Computed properties of CsZnCl3 (R-3m)

CsZnCl3 was built from CsMnCl3 (R-3m) by replacing Mn by Zn.

We optimised the atoms and lattice with plane-wave PBEsol in Quantum ESPRESSO, keeping the symmetry. We then ran the hybrid B3LYP (VASP) on the result. For comparison we relaxed it with the machine-learned potential SevenNet-0.

Computing times, on virtual CPUs of a shared server
Method | k-points | One run
PBEsol (Quantum ESPRESSO) | 4×4×4 | 2.8 min on 6 CPUs
B3LYP (VASP) | 2×2×2 | not given
SevenNet-0 | n/a | under 1 s on 1 CPU
One run is the wall time to compute the 15-atom cell from scratch, at fixed geometry with those k-points, plus any analysis of its bands, orbitals and charges, which differs between methods.

A machine-learned potential finds that this structure, once disturbed, distorts and gains at least 42 meV per atom.

data_CsZnCl3
_symmetry_space_group_name_H-M 'R-3m'
_symmetry_Int_Tables_number 166
_cell_length_a 7.109
_cell_length_b 7.109
_cell_length_c 26.472
_cell_angle_alpha 90
_cell_angle_beta 90
_cell_angle_gamma 120
loop_
_atom_site_label
_atom_site_fract_x
_atom_site_fract_y
_atom_site_fract_z
Cl1 0.1772 0.3544 0.1094
Cl2 0 0.5 0
Zn1 0 0 0.385
Zn2 0 0 0.5
Cs1 0 0 0.2209
Cs2 0 0 0

At 0 K, SevenNet-0 finds a vibration that is very soft or unstable.

Property | Method and value
Band gap (eV) | PBEsol gives 3.02, B3LYP gives 4.88
Formation energy (eV/atom) | PBEsol gives −1.559, SevenNet-0 gives −1.560
Volume per atom (Å³) | PBEsol gives 25.75, SevenNet-0 gives 28.05
Bulk modulus (GPa) | SevenNet-0 gives 21
Harmonic-mean electron mass (m_e) | PBEsol gives 0.450

In PBEsol the gap is indirect; the valence edge is mainly Cl p; the conduction edge is mainly Zn s.